Relaxed structures: GeSnO4

Films of GeSnO4 with (010) faces were cut to different thicknesses. Each has the bulk's composition, and bare surfaces. Indices refer to the conventional cell of the ordered crystal (Cmmm). On the tetragonal axes of the simpler crystal in which Sn and Ge aren't told apart, (010) is of the type {110}. The in-plane lattice was held at the bulk's, and all atoms relaxed.

The (010) surface of GeSnO4 (Cmmm), 6.6 Å film, relaxed in r2SCAN (VASP):
12
Lattice="6.4387 0 0 0 3.0507 0 0 0 18.7519" pbc="T T F"
O 0 0 6.366
Ge 0 1.525 7.379
O 1.938 1.525 7.555
O 4.501 1.525 7.555
Sn 3.219 0 7.979
O 0 0 8.794
O 3.219 0 9.958
Sn 0 0 10.773
O 1.281 1.525 11.197
O 5.157 1.525 11.197
Ge 3.219 1.525 11.373
O 3.219 0 12.386

The (010) surface of GeSnO4 (Cmmm), 10.0 Å film, relaxed in r2SCAN (VASP):
18
Lattice="6.4387 0 0 0 3.0507 0 0 0 22.0744" pbc="T T F"
O 0 0 6.53
Ge 0 1.525 7.569
O 1.944 1.525 7.558
O 4.494 1.525 7.558
Sn 3.219 0 7.849
O 0 0 8.96
O 3.219 0 9.844
Sn 0 0 11.037
O 1.375 1.525 11.037
Ge 3.219 1.525 11.037
O 5.064 1.525 11.037
O 3.219 0 12.23
O 0 0 13.115
Sn 3.219 0 14.225
Ge 0 1.525 14.506
O 1.944 1.525 14.517
O 4.494 1.525 14.517
O 0 0 15.544

The (010) surface of GeSnO4 (Cmmm), 13.3 Å film, relaxed in r2SCAN (VASP):
24
Lattice="6.4387 0 0 0 3.0507 0 0 0 25.397" pbc="T T F"
O 0 0 6.481
Ge 0 1.525 7.513
O 1.944 1.525 7.595
O 4.495 1.525 7.595
Sn 3.219 0 7.943
O 0 0 8.904
O 3.219 0 9.935
Sn 0 0 10.938
O 1.353 1.525 11.065
O 5.085 1.525 11.065
Ge 3.219 1.525 11.183
O 3.219 0 12.339
O 0 0 13.058
Ge 0 1.525 14.214
O 1.866 1.525 14.332
O 4.573 1.525 14.332
Sn 3.219 0 14.459
O 0 0 15.462
O 3.219 0 16.493
Sn 0 0 17.454
O 1.275 1.525 17.802
O 5.163 1.525 17.802
Ge 3.219 1.525 17.884
O 3.219 0 18.916
